Relaxed structures: Ti5Ge3

Biaxial strain was applied to Ti5Ge3 in the (11-20) plane. Positive strain is tensile. The atoms and the rest of the lattice relaxed, so that the only stress is the imposed one.

Ti5Ge3 (P63/mcm), -1% biaxial strain in the (11-20) plane, relaxed in PBEsol (GPAW):
{"group": "Cmcm", "cell": {"a": 12.865, "b": 7.552, "c": 5.096}, "sites": [["Ge", "4c", 0, 0.3889, 0.25], ["Ge", "8g", 0.1953, 0.196, 0.75], ["Ti", "4c", 0, 0.2528, 0.75], ["Ti", "8e", 0.1671, 0.5, 0], ["Ti", "8g", 0.1236, 0.1225, 0.25]]}

Ti5Ge3 (P63/mcm), -2% biaxial strain in the (11-20) plane, relaxed in PBEsol (GPAW):
{"group": "Cmcm", "cell": {"a": 12.735, "b": 7.603, "c": 5.044}, "sites": [["Ge", "4c", 0, 0.3877, 0.25], ["Ge", "8g", 0.1956, 0.197, 0.75], ["Ti", "4c", 0, 0.2559, 0.75], ["Ti", "8e", 0.1677, 0.5, 0], ["Ti", "8g", 0.1223, 0.12, 0.25]]}

Ti5Ge3 (P63/mcm), -3% biaxial strain in the (11-20) plane, relaxed in PBEsol (GPAW):
{"group": "Cmcm", "cell": {"a": 12.605, "b": 7.656, "c": 4.993}, "sites": [["Ge", "4c", 0, 0.3864, 0.25], ["Ge", "8g", 0.196, 0.198, 0.75], ["Ti", "4c", 0, 0.2588, 0.75], ["Ti", "8e", 0.1682, 0.5, 0], ["Ti", "8g", 0.121, 0.1176, 0.25]]}

Ti5Ge3 (P63/mcm), -3% biaxial strain in the (11-20) plane, other dimensions held, relaxed in PBEsol (GPAW):
{"group": "Cmcm", "cell": {"a": 12.605, "b": 7.502, "c": 4.993}, "sites": [["Ge", "4c", 0, 0.3887, 0.25], ["Ge", "8g", 0.196, 0.1973, 0.75], ["Ti", "4c", 0, 0.2536, 0.75], ["Ti", "8e", 0.1675, 0.5, 0], ["Ti", "8g", 0.1216, 0.1195, 0.25]]}
